Computed properties of NaCrF6 (Fm-3m)

NaCrF6 was built from NaMoF6 (Fm-3m) by replacing Mo by Cr.

Method
r2SCAN: meta-GGA DFT (VASP), gave the structure
PBEsol: plane-wave DFT (VASP), relaxed for itself
PET-OMat-S: machine-learned potential, relaxed for itself

Computing times, on virtual CPUs of a shared Intel Xeon server
Method | k-points | One run
r2SCAN (VASP) | 8×8×8 | not given
r2SCAN (GPAW) | 8×8×8 | 4.1 min on 8 CPUs
PBEsol (VASP) | 8×8×8 | not given
MS-PBEl (VASP) | 8×8×8 | not given
PET-OMat-S | n/a | under 1 s on 1 CPU
PBEsol+DMFT (w2dynamics) | 10×10×10 | not given
One run is the wall time to compute the 8-atom cell from scratch, at fixed geometry with those k-points, plus any analysis of its bands, orbitals and charges, which differs between methods. DMFT's k-points and times are for primitive cells, which can have fewer atoms, and one run covers its bands and all the iterations of its loop.

r2SCAN tends to overstate a metal's moments. r2SCAN often misses the gap of magnetic compounds like this one. The density of states is a broadened average over interpolated bands, and can be 20% or more from the value at the Fermi level itself. The spins were started parallel, and another order may lie lower. A review of the runs doubts the density of states, as the average over energy may be far from the value at the Fermi level itself, and can even change the other way.

Structure
data_NaCrF6
_symmetry_space_group_name_H-M 'Fm-3m'
_symmetry_Int_Tables_number 225
_cell_length_a 8.037
_cell_length_b 8.037
_cell_length_c 8.037
_cell_angle_alpha 90
_cell_angle_beta 90
_cell_angle_gamma 90
loop_
_atom_site_label
_atom_site_fract_x
_atom_site_fract_y
_atom_site_fract_z
F1 0 0 0.2791
Na1 0 0 0
Cr1 0 0 0.5

Properties
Property | Method and value
Formation energy (eV/atom) | r2SCAN gives −2.549, PBEsol gives −2.438
Spin moment per atom (μB) | r2SCAN gives 0.12, PBEsol gives 0.12
Volume per atom (Å³) | r2SCAN gives 16.22, PBEsol gives 16.67, PET-OMat-S gives 17.49
Bulk modulus (GPa) | PET-OMat-S gives 22
Density of states at E_F (states/eV per atom) | r2SCAN gives 0.96, PBEsol gives 0.97

It has no band gap in r2SCAN, and the states at the Fermi level are mainly Cr d and F p. The hybrid HSE06 in the program VASP has no result, as it failed a test of convergence. Dynamical mean-field theory (PBEsol+DMFT in w2dynamics; U = 5.7 eV and J = 0.7 eV on Cr d; a static U of 12 eV on F p) describes the paramagnet at 600 K. Such results depend on U and J, and some true Mott insulators stay metals. The paramagnet is a bad metal, in which d electrons of Cr scatter too strongly to form quasiparticles, so it has no mass enhancement. It has unscreened d moments of up to 1.0 μB.

Stability
At 0 K, PET-OMat-S finds a vibration that is very soft or unstable.